Relaxed structures: ScInAlN3

The Sc and In atoms of ScInAlN3 were arranged in different patterns on the sites that they share. All patterns used one cell of 12 atoms with 4 of these sites, and the atoms and the lattice relaxed.

ScInAlN3 (C2/c), relaxed in PBE (VASP):
{"group": "C2/c", "cell": {"a": 5.456, "b": 9.493, "c": 5.493, "beta": 110.52}, "sites": [["Al", "4e", 0, 0.2497, 0.25], ["In", "4e", 0, 0.418, 0.75], ["N", "4c", 0.25, 0.25, 0], ["N", "8f", 0.2434, 0.1011, 0.5031], ["Sc", "4e", 0, 0.0887, 0.75]]}

ScInAlN3 (C2/m), relaxed in PBE (VASP):
{"group": "C2/m", "cell": {"a": 5.502, "b": 9.485, "c": 5.461, "beta": 111.04}, "sites": [["Al", "2b", 0, 0.5, 0], ["Al", "2c", 0, 0, 0.5], ["In", "4h", 0, 0.3336, 0.5], ["N", "4i", 0.2374, 0, 0.2438], ["N", "8j", 0.2498, 0.351, 0.2431], ["Sc", "4g", 0, 0.1642, 0]]}
